Computed properties of CuGaN2Se6 (P-31c)

CuGaN2Se6 was modelled from AgGaP2Se6 (P-31c) by replacing Ag by Cu, then replacing P by N.

Method
Structure relaxed by r2SCAN+D3(BJ) in the program VASP.

Computing times, on virtual CPUs of a shared Intel Xeon server
Method | k-points | One run
r2SCAN+D3(BJ) (VASP) | 6×6×3 | 5.5 min on 16 CPUs
OFR2 (VASP) | 6×6×3 | 5.6 min on 8 CPUs
HSE06+D3(BJ) (VASP) | 4×4×2 | 36 min on 16 CPUs
One run is the wall time to compute the 20-atom cell from scratch, at fixed geometry with those k-points, plus any analysis of its bands, orbitals and charges, which differs between methods.

A machine-learned potential finds that this structure, once disturbed, distorts and gains at least 8 meV per atom. The density of states is a broadened average over interpolated bands, and can be 20% or more from the value at the Fermi level itself.

Structure
data_CuGaN2Se6
_symmetry_space_group_name_H-M 'P-31c'
_symmetry_Int_Tables_number 163
_cell_length_a 5.843
_cell_length_b 5.843
_cell_length_c 12.617
_cell_angle_alpha 90
_cell_angle_beta 90
_cell_angle_gamma 120
loop_
_atom_site_label
_atom_site_fract_x
_atom_site_fract_y
_atom_site_fract_z
N1 0.6667 0.3333 0.1409
Ga1 0 0 0.25
Se1 0.3552 0.0144 0.1204
Cu1 0.3333 0.6667 0.25

Properties
Property | r2SCAN+D3(BJ)
Formation energy (eV/atom) | 0.265
Volume per atom (Å³) | 18.65
Density of states within 0.4 eV of E_F (states/eV per atom) | 0.30

It has no band gap in r2SCAN+D3(BJ), and the states at the Fermi level are mainly Se p and Cu d.

Stability
In r2SCAN+D3(BJ) it is unstable against its elements.